Relaxed structures: Sn2Ge3C

One point defect at a time was put into Sn2Ge3C: C vacancy; Ge vacancy (next to 1 C); C interstitial. The perfect cell has 30 atoms. Its lattice was held, and the atoms relaxed.

A neutral C vacancy in Sn2Ge3C (Cm), 30-atom cell, relaxed in r2SCAN:
29
Lattice="5.8984 -5.9498 -2.8416 -5.8984 -5.9498 2.8416 -7.8646 0 -5.6832" pbc="T T T"
Ge -2.103 -6.009 -6.718
Sn -7.848 -9.944 -5.625
C -3.955 -5.995 -5.625
C -0.275 -5.994 -5.636
C -7.804 -5.919 -5.619
Ge -0.116 -7.611 -4.456
Ge -7.819 -4.271 -4.493
Ge -3.824 -4.32 -4.549
Ge -0.016 -4.326 -4.517
Ge -3.952 -7.612 -4.443
Ge -7.894 -7.533 -4.439
Sn 2.166 -4.088 -3.013
Sn -10.002 -7.923 -2.873
Sn -5.783 -3.979 -2.85
Sn 1.998 -7.908 -2.802
Sn -2.001 -7.984 -2.686
Sn -5.921 -7.803 -2.7
Sn -9.723 -4.104 -2.651
Sn -1.923 -3.884 -2.745
Ge -2.392 -1.245 -2.07
Ge -1.613 -10.579 -1.941
Ge -1.818 -5.922 -0.962
Ge 1.992 -5.929 -1.011
Ge -10.248 -6.128 -0.913
Ge -5.517 -5.79 -0.891
Sn -0.279 -1.937 -0.159
C -3.672 -5.917 0.058
Ge -4.035 -7.647 1.037
Ge -3.784 -4.321 1.279

A neutral C vacancy in Sn2Ge3C (Cm), 30-atom cell, relaxed in PBEsol:
29
Lattice="5.8443 -5.9328 -2.8416 -5.8443 -5.9328 2.8416 -7.7924 0 -5.6832" pbc="T T T"
Ge -2.162 -6.031 -6.673
Ge -5.789 -5.848 -6.636
C -3.931 -5.966 -5.567
C -0.379 -5.968 -5.602
C -7.699 -5.909 -5.597
Ge -3.664 -4.274 -4.54
Ge 0.034 -4.334 -4.479
Ge -3.911 -7.582 -4.39
Ge -0.105 -7.556 -4.389
Ge -7.868 -7.525 -4.441
Ge -7.706 -4.279 -4.447
Sn 2.319 -4.046 -3.042
Sn -10.027 -7.923 -2.916
Sn -5.638 -3.89 -2.863
Sn 2.118 -7.823 -2.76
Sn -5.9 -7.806 -2.671
Sn -1.986 -8.07 -2.59
Sn -9.626 -4.086 -2.609
Sn -1.816 -3.782 -2.643
Ge -2.639 -1.09 -2.292
Ge -1.335 -10.776 -2.249
Ge -10.333 -6.113 -0.977
Ge -5.33 -5.746 -0.982
Ge -1.759 -5.923 -0.938
Sn -0.443 -1.985 -0.121
Sn -0.106 -9.979 0.041
C -3.585 -5.893 0.081
Ge -4.148 -7.622 0.99
Ge -3.758 -4.304 1.288

A neutral Ge vacancy (next to 1 C) in Sn2Ge3C (Cm), 30-atom cell, relaxed in r2SCAN:
29
Lattice="5.8984 -5.9498 -2.8416 -5.8984 -5.9498 2.8416 -7.8646 0 -5.6832" pbc="T T T"
Ge -5.151 -6.434 -6.831
Ge -1.715 -5.936 -6.573
Sn -7.778 -9.985 -5.628
C -3.54 -5.964 -5.611
C 0.121 -5.907 -5.575
Sn -8.094 -1.929 -5.517
Ge -8.026 -7.61 -4.476
Ge 0.392 -7.569 -4.484
Ge -8.124 -4.369 -4.486
Ge -3.976 -4.366 -4.484
Ge -3.686 -7.579 -4.405
Ge 0.035 -4.288 -4.371
Sn -5.904 -7.858 -2.851
Sn -10.25 -3.855 -2.869
Sn -6.038 -4.091 -2.806
Sn -9.983 -7.896 -2.718
Sn -1.646 -7.851 -2.73
Sn -2.084 -4.035 -2.674
Sn 2.024 -4.166 -2.61
Ge -1.984 -10.207 -1.624
Sn -2.721 -1.562 -1.329
Ge -9.88 -5.795 -1.038
Ge -6.132 -6.025 -0.937
Ge -2.298 -6.016 -0.89
C -4.246 -6.026 0.117
C -8.027 -5.859 0.076
C -0.766 -5.983 0.347
Ge -4.162 -4.107 0.733
Ge -4.158 -7.644 1.263

A neutral Ge vacancy (next to 1 C) in Sn2Ge3C (Cm), 30-atom cell, relaxed in PBEsol:
29
Lattice="5.8443 -5.9328 -2.8416 -5.8443 -5.9328 2.8416 -7.7924 0 -5.6832" pbc="T T T"
Ge -5.083 -6.478 -6.807
Ge -1.669 -5.924 -6.551
Sn -7.675 -9.97 -5.609
C -3.479 -5.95 -5.603
C 0.145 -5.885 -5.566
Sn -8.02 -1.921 -5.5
Ge -7.956 -7.583 -4.499
Ge 0.412 -7.551 -4.484
Ge -8.087 -4.362 -4.482
Ge -3.955 -4.358 -4.496
Ge -3.616 -7.558 -4.396
Ge 0.061 -4.27 -4.367
Sn -5.842 -7.829 -2.868
Sn -10.213 -3.816 -2.884
Sn -6.005 -4.079 -2.8
Sn -9.886 -7.864 -2.71
Sn -1.59 -7.824 -2.709
Sn -2.066 -4.016 -2.673
Sn 2.019 -4.181 -2.558
Ge -1.961 -10.184 -1.616
Sn -2.688 -1.541 -1.331
Ge -9.786 -5.758 -1.035
Ge -6.097 -6.016 -0.937
Ge -2.318 -5.996 -0.894
C -4.235 -6.016 0.091
C -7.955 -5.838 0.068
C -0.782 -5.969 0.324
Ge -4.177 -4.076 0.65
Ge -4.123 -7.611 1.261

A neutral C interstitial in Sn2Ge3C (Cm), 30-atom cell, relaxed in r2SCAN:
31
Lattice="5.8984 -5.9498 -2.8416 -5.8984 -5.9498 2.8416 -7.8646 0 -5.6832" pbc="T T T"
Ge -1.879 -5.959 -6.559
Ge -5.547 -5.909 -6.587
C -7.344 -5.531 -5.707
C 0.037 -5.95 -5.588
C -3.742 -5.959 -5.547
Ge -8.05 -7.926 -4.557
Ge -3.946 -7.676 -4.527
Ge 0.041 -4.292 -4.471
Ge -7.713 -4.02 -4.539
Ge -0.009 -7.543 -4.389
Ge -3.848 -4.341 -4.373
Sn -5.996 -7.905 -2.917
Sn -9.776 -4.092 -2.924
Sn -9.943 -7.969 -2.784
Sn -2.044 -7.927 -2.796
Sn 2.015 -4.034 -2.789
Sn 1.931 -7.864 -2.694
Sn -5.849 -3.959 -2.733
Sn -1.883 -4.048 -2.712
Ge -1.973 -10.314 -1.679
Ge -2.073 -1.65 -1.624
Ge -9.837 -5.976 -1.018
Ge -6.048 -5.997 -1.03
Ge -2.306 -6.022 -0.958
Sn -0.007 -10.198 0.001
C -0.521 -6.406 -0.04
C -7.949 -5.998 0.024
C -4.144 -5.992 0.015
Sn -0.081 -1.746 0.029
Ge -4.036 -7.604 1.194
Ge -3.959 -4.365 1.167

A neutral C interstitial in Sn2Ge3C (Cm), 30-atom cell, relaxed in PBEsol:
31
Lattice="5.8443 -5.9328 -2.8416 -5.8443 -5.9328 2.8416 -7.7924 0 -5.6832" pbc="T T T"
Ge -5.476 -5.893 -6.58
Ge -1.849 -5.938 -6.532
Sn -7.792 -10.179 -5.668
C -7.257 -5.518 -5.721
C 0.054 -5.927 -5.598
C -3.692 -5.942 -5.542
Ge -8.022 -7.899 -4.564
Ge -3.921 -7.667 -4.554
Ge -7.601 -4.006 -4.561
Ge 0.068 -4.267 -4.496
Ge -0.014 -7.504 -4.39
Ge -3.795 -4.341 -4.358
Sn -5.962 -7.871 -2.929
Sn -9.658 -4.099 -2.933
Sn -9.884 -7.959 -2.757
Sn -2.044 -7.898 -2.788
Sn 2.018 -4.023 -2.777
Sn 1.902 -7.843 -2.669
Sn -1.825 -4.042 -2.697
Sn -5.784 -3.942 -2.701
Ge -1.941 -10.29 -1.703
Ge -2.089 -1.647 -1.645
Ge -9.755 -5.958 -1.011
Ge -6.003 -5.989 -1.023
Ge -2.294 -5.999 -0.952
C -0.529 -6.378 -0.041
C -7.88 -5.986 0.007
C -4.127 -5.978 0.004
Sn -0.117 -1.721 0.042
Ge -4.024 -7.579 1.188
Ge -3.915 -4.364 1.156
